Relaxed structures: HfTi2TaN4

The amount of Zr in HfTi2TaN4 was varied, by putting it in place of one Ta atom (site 1 of 2) in cells of 48 and 32 atoms. In each cell the atoms and the lattice relaxed.

HfTi2TaN4 (P3m1), relaxed in r2SCAN:
{"group": "P3m1", "cell": {"a": 2.995, "c": 21.242}, "sites": [["Hf", "1b", "1/3", "2/3", 0.3095], ["Hf", "1b", "1/3", "2/3", 0.5585], ["N", "1a", 0, 0, 0.0031], ["N", "1a", 0, 0, 0.1247], ["N", "1a", 0, 0, 0.2446], ["N", "1a", 0, 0, 0.3748], ["N", "1a", 0, 0, 0.4946], ["N", "1a", 0, 0, 0.627], ["N", "1a", 0, 0, 0.7532], ["N", "1a", 0, 0, 0.8775], ["Ta", "1c", "2/3", "1/3", 0.6903], ["Ta", "1c", "2/3", "1/3", 0.9405], ["Ti", "1b", "1/3", "2/3", 0.0667], ["Ti", "1b", "1/3", "2/3", 0.8157], ["Ti", "1c", "2/3", "1/3", 0.1847], ["Ti", "1c", "2/3", "1/3", 0.4345]]}

HfTi2TaN4 (P3m1), relaxed in PBEsol:
{"group": "P3m1", "cell": {"a": 2.981, "c": 21.067}, "sites": [["Hf", "1b", "1/3", "2/3", 0.3093], ["Hf", "1b", "1/3", "2/3", 0.5587], ["N", "1a", 0, 0, 0.0032], ["N", "1a", 0, 0, 0.1246], ["N", "1a", 0, 0, 0.2441], ["N", "1a", 0, 0, 0.3749], ["N", "1a", 0, 0, 0.4945], ["N", "1a", 0, 0, 0.6273], ["N", "1a", 0, 0, 0.7536], ["N", "1a", 0, 0, 0.8775], ["Ta", "1c", "2/3", "1/3", 0.6905], ["Ta", "1c", "2/3", "1/3", 0.9406], ["Ti", "1b", "1/3", "2/3", 0.0666], ["Ti", "1b", "1/3", "2/3", 0.8158], ["Ti", "1c", "2/3", "1/3", 0.1844], ["Ti", "1c", "2/3", "1/3", 0.4344]]}

HfTi2TaN4 (P3m1), relaxed in r2SCAN+D3(BJ):
{"group": "P3m1", "cell": {"a": 2.984, "c": 21.166}, "sites": [["Hf", "1b", "1/3", "2/3", 0.3094], ["Hf", "1b", "1/3", "2/3", 0.5585], ["N", "1a", 0, 0, 0.0033], ["N", "1a", 0, 0, 0.1247], ["N", "1a", 0, 0, 0.2444], ["N", "1a", 0, 0, 0.3748], ["N", "1a", 0, 0, 0.4945], ["N", "1a", 0, 0, 0.627], ["N", "1a", 0, 0, 0.7534], ["N", "1a", 0, 0, 0.8775], ["Ta", "1c", "2/3", "1/3", 0.6904], ["Ta", "1c", "2/3", "1/3", 0.9406], ["Ti", "1b", "1/3", "2/3", 0.0667], ["Ti", "1b", "1/3", "2/3", 0.8157], ["Ti", "1c", "2/3", "1/3", 0.1846], ["Ti", "1c", "2/3", "1/3", 0.4345]]}

HfTi2TaN4 (P3m1), relaxed in HSE06:
{"group": "P3m1", "cell": {"a": 2.985, "c": 21.127}, "sites": [["Hf", "1b", "1/3", "2/3", 0.3093], ["Hf", "1b", "1/3", "2/3", 0.5584], ["N", "1a", 0, 0, 0.0037], ["N", "1a", 0, 0, 0.1248], ["N", "1a", 0, 0, 0.2441], ["N", "1a", 0, 0, 0.375], ["N", "1a", 0, 0, 0.4941], ["N", "1a", 0, 0, 0.6268], ["N", "1a", 0, 0, 0.7535], ["N", "1a", 0, 0, 0.8776], ["Ta", "1c", "2/3", "1/3", 0.6904], ["Ta", "1c", "2/3", "1/3", 0.9406], ["Ti", "1b", "1/3", "2/3", 0.0667], ["Ti", "1b", "1/3", "2/3", 0.8158], ["Ti", "1c", "2/3", "1/3", 0.1844], ["Ti", "1c", "2/3", "1/3", 0.4346]]}

Zr substituting for Ta (site 1 of 2) in HfTi2TaN4 (P3m1), 16.7% Zr, relaxed in r2SCAN:
{"group": "P31m", "cell": {"a": 5.208, "c": 21.21}, "sites": [["Hf", "3c", 0, 0.3318, 0.4411], ["Hf", "3c", 0, 0.3333, 0.6903], ["N", "3c", 0, 0.6572, 0.2455], ["N", "3c", 0, 0.6593, 0.3742], ["N", "3c", 0, 0.6662, 0.6252], ["N", "3c", 0, 0.6665, 0.1223], ["N", "3c", 0, 0.6665, 0.5053], ["N", "3c", 0, 0.6667, 0.8754], ["N", "3c", 0, 0.6669, 0.997], ["N", "3c", 0, 0.667, 0.7553], ["Ta", "1a", 0, 0, 0.0595], ["Ta", "2b", "1/3", "2/3", 0.0596], ["Ta", "2b", "1/3", "2/3", 0.3098], ["Ti", "1a", 0, 0, 0.5658], ["Ti", "1a", 0, 0, 0.8158], ["Ti", "2b", "1/3", "2/3", 0.5654], ["Ti", "2b", "1/3", "2/3", 0.8153], ["Ti", "3c", 0, 0.3338, 0.1849], ["Ti", "3c", 0, 0.3345, 0.9333], ["Zr", "1a", 0, 0, 0.3093]]}

Zr substituting for Ta (site 1 of 2) in HfTi2TaN4 (P3m1), 16.7% Zr, relaxed in PBEsol:
{"group": "P31m", "cell": {"a": 5.182, "c": 21.035}, "sites": [["Hf", "3c", 0, 0.332, 0.441], ["Hf", "3c", 0, 0.3333, 0.6905], ["N", "3c", 0, 0.6576, 0.2452], ["N", "3c", 0, 0.6595, 0.3738], ["N", "3c", 0, 0.6664, 0.6251], ["N", "3c", 0, 0.6664, 0.1223], ["N", "3c", 0, 0.6665, 0.5055], ["N", "3c", 0, 0.6666, 0.8755], ["N", "3c", 0, 0.6668, 0.9969], ["N", "3c", 0, 0.6668, 0.7558], ["Ta", "1a", 0, 0, 0.0595], ["Ta", "2b", "1/3", "2/3", 0.0595], ["Ta", "2b", "1/3", "2/3", 0.3095], ["Ti", "1a", 0, 0, 0.5658], ["Ti", "1a", 0, 0, 0.8158], ["Ti", "2b", "1/3", "2/3", 0.5655], ["Ti", "2b", "1/3", "2/3", 0.8156], ["Ti", "3c", 0, 0.3329, 0.1847], ["Ti", "3c", 0, 0.3339, 0.9335], ["Zr", "1a", 0, 0, 0.3091]]}

Zr substituting for Ta (site 1 of 2) in HfTi2TaN4 (P3m1), 16.7% Zr, relaxed in r2SCAN+D3(BJ):
{"group": "P31m", "cell": {"a": 5.188, "c": 21.132}, "sites": [["Hf", "3c", 0, 0.3318, 0.4411], ["Hf", "3c", 0, 0.3333, 0.6904], ["N", "3c", 0, 0.6574, 0.2453], ["N", "3c", 0, 0.6594, 0.3742], ["N", "3c", 0, 0.6663, 0.6252], ["N", "3c", 0, 0.6664, 0.1223], ["N", "3c", 0, 0.6665, 0.5054], ["N", "3c", 0, 0.6667, 0.8754], ["N", "3c", 0, 0.6669, 0.9968], ["N", "3c", 0, 0.6669, 0.7555], ["Ta", "1a", 0, 0, 0.0594], ["Ta", "2b", "1/3", "2/3", 0.0595], ["Ta", "2b", "1/3", "2/3", 0.3097], ["Ti", "1a", 0, 0, 0.5658], ["Ti", "1a", 0, 0, 0.8158], ["Ti", "2b", "1/3", "2/3", 0.5655], ["Ti", "2b", "1/3", "2/3", 0.8154], ["Ti", "3c", 0, 0.3335, 0.1848], ["Ti", "3c", 0, 0.3342, 0.9333], ["Zr", "1a", 0, 0, 0.3093]]}

Zr substituting for Ta (site 1 of 2) in HfTi2TaN4 (P3m1), 25% Zr, relaxed in r2SCAN:
32
Lattice="3.0098 0 0 -1.5049 2.6066 0 0 0 42.4519" pbc="T T T"
N 0 0 0.057
Ti 0 1.738 1.408
N 0 0 2.635
Ti 1.505 0.869 3.903
N 0 0 5.178
Hf 0 1.738 6.558
N 0 0 7.936
Ti 1.505 0.869 9.207
N 0 0 10.475
Hf 0 1.738 11.852
N 0 0 13.23
Zr 1.505 0.869 14.662
N 0 0 16.081
Ti 0 1.738 17.303
N 0 0 18.655
Ta 1.505 0.869 19.981
N 0 0 21.307
Ti 0 1.738 22.656
N 0 0 23.885
Ti 1.505 0.869 25.155
N 0 0 26.43
Hf 0 1.738 27.806
N 0 0 29.189
Ti 1.505 0.869 30.455
N 0 0 31.733
Hf 0 1.738 33.084
N 0 0 34.534
Ta 1.505 0.869 35.877
N 0 0 37.207
Ti 0 1.738 38.534
N 0 0 39.849
Ta 1.505 0.869 41.182

Zr substituting for Ta (site 1 of 2) in HfTi2TaN4 (P3m1), 25% Zr, relaxed in PBEsol:
32
Lattice="2.9945 0 0 -1.4972 2.5933 0 0 0 42.1048" pbc="T T T"
N 0 0 0.058
Ti 0 1.729 1.391
N 0 0 2.608
Ti 1.497 0.864 3.865
N 0 0 5.125
Hf 0 1.729 6.499
N 0 0 7.872
Ti 1.497 0.864 9.129
N 0 0 10.382
Hf 0 1.729 11.755
N 0 0 13.129
Zr 1.497 0.864 14.546
N 0 0 15.955
Ti 0 1.729 17.168
N 0 0 18.505
Ta 1.497 0.864 19.821
N 0 0 21.136
Ti 0 1.729 22.468
N 0 0 23.688
Ti 1.497 0.864 24.947
N 0 0 26.206
Hf 0 1.729 27.577
N 0 0 28.954
Ti 1.497 0.864 30.205
N 0 0 31.47
Hf 0 1.729 32.817
N 0 0 34.26
Ta 1.497 0.864 35.589
N 0 0 36.911
Ti 0 1.729 38.223
N 0 0 39.521
Ta 1.497 0.864 40.845

Zr substituting for Ta (site 1 of 2) in HfTi2TaN4 (P3m1), 25% Zr, relaxed in r2SCAN+D3(BJ):
32
Lattice="2.9985 0 0 -1.4993 2.5968 0 0 0 42.2955" pbc="T T T"
N 0 0 0.06
Ti 0 1.731 1.401
N 0 0 2.625
Ti 1.499 0.866 3.887
N 0 0 5.156
Hf 0 1.731 6.532
N 0 0 7.906
Ti 1.499 0.866 9.171
N 0 0 10.433
Hf 0 1.731 11.807
N 0 0 13.182
Zr 1.499 0.866 14.61
N 0 0 16.025
Ti 0 1.731 17.243
N 0 0 18.586
Ta 1.499 0.866 19.909
N 0 0 21.233
Ti 0 1.731 22.572
N 0 0 23.797
Ti 1.499 0.866 25.061
N 0 0 26.33
Hf 0 1.731 27.702
N 0 0 29.082
Ti 1.499 0.866 30.342
N 0 0 31.613
Hf 0 1.731 32.962
N 0 0 34.407
Ta 1.499 0.866 35.746
N 0 0 37.074
Ti 0 1.731 38.394
N 0 0 39.701
Ta 1.499 0.866 41.031

Zr substituting for Ta (site 1 of 2) in HfTi2TaN4 (P3m1), 25% Zr, relaxed in HSE06:
32
Lattice="3.0001 0 0 -1.5 2.5981 0 0 0 42.1993" pbc="T T T"
N 0 0 0.073
Ti 0 1.732 1.407
N 0 0 2.626
Ti 1.5 0.866 3.878
N 0 0 5.143
Hf 0 1.732 6.525
N 0 0 7.9
Ti 1.5 0.866 9.157
N 0 0 10.413
Hf 0 1.732 11.789
N 0 0 13.168
Zr 1.5 0.866 14.583
N 0 0 15.983
Ti 0 1.732 17.194
N 0 0 18.532
Ta 1.5 0.866 19.858
N 0 0 21.182
Ti 0 1.732 22.515
N 0 0 23.737
Ti 1.5 0.866 24.991
N 0 0 26.256
Hf 0 1.732 27.631
N 0 0 29.015
Ti 1.5 0.866 30.269
N 0 0 31.529
Hf 0 1.732 32.883
N 0 0 34.325
Ta 1.5 0.866 35.666
N 0 0 36.992
Ti 0 1.732 38.309
N 0 0 39.617
Ta 1.5 0.866 40.944
